Relaxed structures: Al5C3N

In Al5C3N, every N atom was replaced by P or As. Each began in the structure of Al5C3N, and the atoms and the lattice relaxed within its symmetry.

Al5C3N (P63mc), relaxed in PBEsol (VASP):
{"group": "P6_3mc", "cell": {"a": 3.292, "c": 21.712}, "sites": [["Al", "2a", 0, 0, 0.1591], ["Al", "2a", 0, 0, 0.3475], ["Al", "2b", "1/3", "2/3", 0.0447], ["Al", "2b", "1/3", "2/3", 0.2626], ["Al", "2b", "1/3", "2/3", 0.4528], ["C", "2a", 0, 0, 0.002], ["C", "2a", 0, 0, 0.249], ["C", "2b", "1/3", "2/3", 0.3656], ["N", "2b", "1/3", "2/3", 0.1298]]}
